Computed properties of Al6Si5 (R-3c)

Al6Si5 was derived from Al6Ge5 (R-3c) by replacing Ge by Si.

r2SCAN: meta-GGA DFT (VASP), gave the structure
HSE06: hybrid DFT (VASP), at the r2SCAN geometry
PBEsol: plane-wave DFT (GPAW), relaxed for itself
MACE-MPA-0: machine-learned potential, relaxed for itself

Computing times, on virtual CPUs of a shared Intel Xeon server
Method | k-points | One run
r2SCAN (VASP) | 3×3×3 | not given
PBEsol (GPAW) | 3×3×3 | 2 min on 2 CPUs
r2SCAN+D3(BJ) (VASP) | 3×3×3 | not given
LMBJ (VASP) | 3×3×3 | not given
HSE12 (VASP) | 2×2×2 | not given
HSE06 (VASP) | 2×2×2 | not given
MACE-MPA-0 | n/a | under 1 s on 1 CPU
One run is the wall time to compute the 22-atom cell from scratch, at fixed geometry with those k-points, plus any analysis of its bands, orbitals and charges, which differs between methods. Semilocal runs correct the energies, forces and stresses of HSE06 (VASP) for a coarse k-mesh, and a single run's time leaves them out.

The HSE06 k-mesh is coarse, which can put its gap about 0.1 eV off.

data_Al6Si5
_symmetry_space_group_name_H-M 'R-3c'
_symmetry_Int_Tables_number 167
_cell_length_a 11.29
_cell_length_b 11.29
_cell_length_c 11.485
_cell_angle_alpha 90
_cell_angle_beta 90
_cell_angle_gamma 120
loop_
_atom_site_label
_atom_site_fract_x
_atom_site_fract_y
_atom_site_fract_z
Al1 0.2387 0.0761 0.0906
Si1 0 0 0.1469
Si2 0 0.3494 0.25

Property | r2SCAN | HSE06 | PBEsol | MACE-MPA-0
Band gap (eV) | 0.77 | 1.00 | 0.50 | n/a
Formation energy (eV/atom) | 0.140 | n/a | 0.121 | 0.151
Volume per atom (Å³) | 19.21 | n/a | 19.11 | 19.29
Bulk modulus (GPa) | 82 | n/a | 81 | 74
Harmonic-mean electron mass (m_e) | 0.246 | 0.267 | 0.248 | n/a
Harmonic-mean hole mass (m_e) | 0.36 | 0.34 | 0.34 | n/a
Shear modulus (GPa) | 51 | n/a | 43 | 21
Debye temperature from elasticity (K) | 569 | n/a | 525 | 371

In r2SCAN the gap is indirect; the valence edge is mainly Si p and Al p; the conduction edge is mainly Al p, Al s and Si p.

At 0 K, PBEsol finds no imaginary vibration at the zone centre. In r2SCAN it is unstable against its elements.